Relaxed structures: BaSrRu2O6

The Sr and Ba atoms of BaSrRu2O6 were arranged in different patterns on the sites that they share. All patterns used one cell of 20 atoms with 4 of these sites, and the atoms and the lattice relaxed.

BaSrRu2O6 (Pmma), Pmma order with 33% unlike pairs, spin-polarized, relaxed in PBEsol (Quantum ESPRESSO):
{"group": "Pmma", "cell": {"a": 5.571, "b": 7.866, "c": 5.615}, "sites": [["Ba", "2f", 0.25, 0.5, 0.2479], ["O", "2e", 0.25, 0, 0.8001], ["O", "2f", 0.25, 0.5, 0.7193], ["O", "4g", 0, 0.2619, 0], ["O", "4h", 0, 0.2183, 0.5], ["Ru", "4k", 0.25, 0.2461, 0.7499], ["Sr", "2e", 0.25, 0, 0.2491]]}
